Crystal record: SrIr2Si2 (P4/nmm)

The starting structure is a calculated one from the Alexandria database (agm002186584).

Method
Our DFT code relaxed the cell in r2SCAN, with our DFT code's soft PAW datasets, plane waves to 500 eV, Gaussian smearing of 0.1 eV. That geometry also served for the hybrid HSE06 (our DFT code). A copy was also relaxed with PBEsol (our DFT code) and the machine-learned potential MACE-MPA-0.

Computing times, on virtual CPUs of a shared AMD EPYC server
Method | k-points | One run
r2SCAN (our DFT code) | 8×8×3 | 49 s on 1 CPU
r2SCAN (VASP) | 8×8×3 | not given
PBEsol (our DFT code) | 8×8×3 | 27 s on 1 CPU
OFR2 (VASP) | 8×8×3 | not given
SCAN+rVV10 (VASP) | 8×8×3 | not given
r2SCAN (our DFT code, second run) | 8×8×3 | 34 s on 1 CPU
HSE06 (our DFT code) | 8×8×3 | 79 s on 6 CPUs
MACE-MPA-0 | n/a | under 1 s on 1 CPU
One run is the wall time to compute the 10-atom cell from scratch, at fixed geometry with those k-points, plus any analysis of its bands, orbitals and charges, which differs between methods.

HSE06 tends to make a metal's bands too wide and its moments too large, so a GGA is often nearer to measurement. The density of states is a broadened average over interpolated bands, and can be 20% or more from the value at the Fermi level itself.

Structure
The crystal is tetragonal (P4/nmm). Its primitive cell in fractional coordinates:
a, b, c = 4.169, 4.169, 10.136 Å; α, β, γ = 90°, 90°, 90°
Si 0 0 0.5
Si 0.5 0.5 0.5
Si 0.5 0 0.8775
Si 0 0.5 0.1225
Sr 0.5 0 0.2518
Sr 0 0.5 0.7482
Ir 0 0 0
Ir 0.5 0.5 0
Ir 0.5 0 0.6244
Ir 0 0.5 0.3756

Properties
Property | Method and value
Formation energy (eV/atom) | r2SCAN gives −0.882, PBEsol gives −0.834, MACE-MPA-0 gives −0.814
Volume per atom (Å³) | r2SCAN gives 17.61, PBEsol gives 17.31, MACE-MPA-0 gives 18.06
Bulk modulus (GPa) | PBEsol gives 152, MACE-MPA-0 gives 111
Density of states at E_F (states/eV per atom) | r2SCAN gives 0.42, HSE06 gives 0.35, PBEsol gives 0.46
Shear modulus (GPa) | PBEsol gives 59, MACE-MPA-0 gives 45
Debye temperature from elasticity (K) | PBEsol gives 312, MACE-MPA-0 gives 273
Highest phonon at Γ (cm⁻¹) | PBEsol gives 401, MACE-MPA-0 gives 329

It has no band gap in r2SCAN. It has none in HSE06 either.

Stability
At 0 K, PBEsol finds no imaginary vibration at the zone centre.